Relaxed structures: CdGeAs2

Films of CdGeAs2 with (110) faces were cut to different thicknesses. Each has the bulk's composition, and bare surfaces. Indices refer to the conventional cell of the ordered crystal (I-42d). The in-plane lattice was held at the bulk's, and all atoms relaxed.

The (110) surface of CdGeAs2 (I-42d), 6.3 Å film, relaxed in r2SCAN (VASP):
12
Lattice="7.0614 0.0242 0 -2.0127 6.7685 0 0 0 17.4226" pbc="T T F"
As 5.958 0.965 6.181
As 1.316 3.983 6.562
Ge 6.135 3.131 7.006
Cd 1.672 6.62 6.955
As 4.718 4.346 8.507
Cd 6.713 0.283 8.711
Ge 2.408 3.483 8.711
As 2.248 1.022 8.916
Ge 3.819 0.015 10.416
Cd -0.808 3.283 10.468
As 1.614 4.384 10.86
As 5.842 0.81 11.241
